Relaxed structures: ZrS3

The amount of Cl in a sheet of ZrS3 was varied, by putting it in place of one S atom (3-fold site) in cells of 32, 16 and 8 atoms. In each cell the atoms and the in-plane lattice relaxed.

A sheet of ZrS3, relaxed in r2SCAN (our DFT code):
8
Lattice="3.6491 0 0 0 5.1869 0 0 0 19.0137" pbc="T T F"
S 2.737 0.278 6.555
S 2.737 3.397 6.555
Zr 0.912 4.431 8.125
S 0.912 1.837 9.024
S 2.737 4.431 9.99
Zr 2.737 1.837 10.889
S 0.912 0.803 12.459
S 0.912 2.871 12.459

A sheet of ZrS3, relaxed in LDA (Quantum ESPRESSO):
8
Lattice="3.5771 0 0 0 5.0142 0 0 0 19.0137" pbc="T T F"
S 2.683 0.309 6.594
S 2.683 3.243 6.594
Zr 0.894 4.283 8.134
S 0.894 1.776 9.02
S 2.683 4.283 9.994
Zr 2.683 1.776 10.879
S 0.894 0.736 12.42
S 0.894 2.816 12.42

A sheet of ZrS3, relaxed in SCAN (VASP):
8
Lattice="3.6432 0 0 0 5.1721 0 0 0 19.0137" pbc="T T F"
S 2.732 0.278 6.557
S 2.732 3.386 6.557
Zr 0.911 4.418 8.124
S 0.911 1.832 9.023
S 2.732 4.418 9.99
Zr 2.732 1.832 10.89
S 0.911 0.8 12.457
S 0.911 2.864 12.457

Cl substituting for S (3-fold site) in a sheet of ZrS3, 4.17% Cl, spin-polarized, relaxed in r2SCAN (our DFT code):
32
Lattice="7.2845 5.1607 0 -7.2845 5.1607 0 0 0 19.0137" pbc="T T F"
S 2.732 3.426 6.516
S -0.945 5.422 6.514
S 6.408 5.422 6.514
S -0.903 3.358 6.552
S 2.732 5.583 6.628
Cl -4.553 5.722 6.604
S -0.918 8.518 6.552
S 2.732 8.269 6.685
Zr -2.751 4.384 8.085
Zr 0.917 4.426 8.101
Zr 4.546 4.426 8.101
Zr 0.93 9.545 8.085
S 0.907 1.825 9.019
S -2.728 6.986 9.019
S 0.896 6.982 9.039
S 4.567 6.982 9.039
S -4.553 4.412 9.975
S -0.931 4.397 9.964
S 2.732 4.406 9.983
S -0.89 9.557 9.964
Zr -0.901 1.82 10.895
Zr -4.553 6.987 10.885
Zr -0.92 6.98 10.895
Zr 2.732 6.981 10.897
S 0.918 0.79 12.463
S -2.729 2.853 12.465
S 0.916 2.859 12.464
S 0.907 5.945 12.462
S 4.556 5.945 12.462
S -2.739 5.951 12.463
S -2.737 8.019 12.464
S 0.907 8.013 12.465

Cl substituting for S (3-fold site) in a sheet of ZrS3, 4.17% Cl, spin-polarized, relaxed in PBEsol (our DFT code):
32
Lattice="7.1944 5.0413 0 -7.1944 5.0413 0 0 0 19.0137" pbc="T T F"
S 2.698 3.311 6.544
S -0.934 5.32 6.525
S 6.329 5.32 6.525
S -0.888 3.244 6.581
Cl -4.496 5.587 6.63
S -0.91 8.285 6.581
S 2.698 5.546 6.674
S 2.698 8.025 6.69
Zr -2.715 4.279 8.089
Zr 0.911 4.331 8.1
Zr 4.485 4.331 8.1
Zr 0.916 9.321 8.089
S 0.894 1.783 9.012
S -2.692 6.825 9.012
S 0.881 6.825 9.038
S 4.515 6.825 9.038
S -4.496 4.306 9.978
S -0.918 4.297 9.967
S 2.698 4.307 9.988
S -0.88 9.338 9.967
Zr -0.889 1.779 10.893
Zr -4.496 6.827 10.877
Zr -0.91 6.82 10.893
Zr 2.698 6.823 10.893
S 0.91 0.739 12.438
S -2.694 2.817 12.447
S 0.907 2.822 12.443
S -2.709 5.781 12.438
S 0.896 5.777 12.438
S 4.499 5.777 12.438
S -2.706 7.863 12.443
S 0.895 7.859 12.447

Cl substituting for S (3-fold site) in a sheet of ZrS3, 8.33% Cl, spin-polarized, relaxed in r2SCAN (our DFT code):
16
Lattice="-3.6379 5.1169 0 -3.6379 -5.1169 0 0 0 19.0137" pbc="T T F"
S -4.547 3.36 6.501
S -0.909 0.421 6.595
Cl -4.547 0.561 6.569
S -4.547 -2.033 6.667
Zr -6.365 -0.754 8.06
Zr -2.73 -0.754 8.06
S -2.716 -3.317 9.037
S -2.741 1.8 9.037
S -0.909 -0.773 9.944
S -4.547 -0.75 9.958
Zr -4.547 -3.32 10.887
Zr -4.547 1.794 10.912
S -2.737 -2.288 12.473
S -6.375 0.76 12.468
S -2.72 0.76 12.468
S -2.72 2.829 12.473

Cl substituting for S (3-fold site) in a sheet of ZrS3, 8.33% Cl, spin-polarized, relaxed in PBEsol (our DFT code):
16
Lattice="-3.5939 4.9963 0 -3.5939 -4.9963 0 0 0 19.0137" pbc="T T F"
S -4.492 3.241 6.525
S -0.898 0.495 6.641
Cl -4.492 0.551 6.592
S -4.492 -2.028 6.671
Zr -6.292 -0.734 8.058
Zr -2.693 -0.734 8.058
S -2.677 -3.235 9.035
S -2.713 1.761 9.035
S -0.898 -0.752 9.947
S -4.492 -0.735 9.957
Zr -4.492 -3.241 10.882
Zr -4.492 1.753 10.912
S -6.3 0.706 12.442
S -2.685 0.706 12.442
S -2.706 -2.206 12.456
S -2.685 2.79 12.456

Cl substituting for S (3-fold site) in a sheet of ZrS3, 16.7% Cl, relaxed in r2SCAN (our DFT code):
8
Lattice="3.6198 0 0 0 5.1671 0 0 0 19.0137" pbc="T T F"
Cl 2.715 0.624 6.591
S 2.715 3.236 6.604
Zr 0.905 4.396 8.049
S 0.905 1.806 9.037
S 2.715 4.381 9.939
Zr 2.715 1.792 10.893
S 0.905 0.752 12.465
S 0.905 2.822 12.477

Cl substituting for S (3-fold site) in a sheet of ZrS3, 16.7% Cl, relaxed in PBEsol (our DFT code):
8
Lattice="3.5691 0 0 0 5.0273 0 0 0 19.0137" pbc="T T F"
Cl 2.677 0.6 6.589
S 2.677 3.13 6.597
Zr 0.892 4.284 8.077
S 0.892 1.767 9.024
S 2.677 4.266 9.955
Zr 2.677 1.749 10.896
S 0.892 0.696 12.445
S 0.892 2.779 12.472

Cl substituting for S (3-fold site) in a sheet of ZrS3, 16.7% Cl, relaxed in LDA (Quantum ESPRESSO):
8
Lattice="3.5406 0 0 0 4.9789 0 0 0 19.0137" pbc="T T F"
Cl 2.655 0.595 6.61
S 2.655 3.093 6.613
Zr 0.885 4.246 8.083
S 0.885 1.752 9.023
S 2.655 4.226 9.956
Zr 2.655 1.733 10.889
S 0.885 0.68 12.425
S 0.885 2.761 12.455

Cl substituting for S (3-fold site) in a sheet of ZrS3, 16.7% Cl, relaxed in SCAN (VASP):
8
Lattice="3.6093 0 0 0 5.151 0 0 0 19.0137" pbc="T T F"
Cl 2.707 0.628 6.59
S 2.707 3.234 6.597
Zr 0.902 4.388 8.047
S 0.902 1.803 9.036
S 2.707 4.367 9.938
Zr 2.707 1.783 10.896
S 0.902 0.74 12.463
S 0.902 2.805 12.488
